Crystal record: FeMn2Ni3 (P4mm)

FeMn2Ni3 was built from FeCo2Ni3 (P4mm; itself made from Ni by substitution) by replacing Co by Mn.

PBEsol: plane-wave DFT, gave the structure
MACE-MPA-0: machine-learned potential, relaxed for itself

Computing times, on virtual CPUs of a shared Intel Xeon (Granite Rapids) server
Method | k-points | One run
PBEsol | 16×16×4 | 84 s on 6 CPUs
MACE-MPA-0 | n/a | under 1 s on 1 CPU
One run is the wall time to compute the 6-atom cell from scratch, at fixed geometry with those k-points, plus any analysis of its bands, orbitals and charges, which differs between methods.

The formation energy's elemental references include antiferromagnetic fcc Mn. The density of states is a broadened average over interpolated bands, and can be 20% or more from the value at the Fermi level itself. The spins were started parallel, and another order may lie lower.

The crystal is tetragonal (P4mm). Its primitive cell in POSCAR format:
FeMn2Ni3
1.0
2.4255 0 0
0 2.4255 0
0 0 10.6877
Fe Mn Ni
1 2 3
Direct
0.5 0.5 0.4963
0 0 0.0025
0 0 0.669
0.5 0.5 0.1646
0 0 0.3331
0.5 0.5 0.8346

Property | PBEsol | MACE-MPA-0
Formation energy (eV/atom) | 0.029 | −0.004
Spin moment per atom (μB) | 0.90 | n/a
Volume per atom (Å³) | 10.48 | 11.48
Bulk modulus (GPa) | n/a | 134
Density of states at E_F (states/eV per atom) | 1.40 | n/a

It has no band gap in PBEsol, and the states at the Fermi level are mainly Mn d and Ni d.

At 0 K, MACE-MPA-0 finds no imaginary vibration at the zone centre. In PBEsol it is unstable against its elements.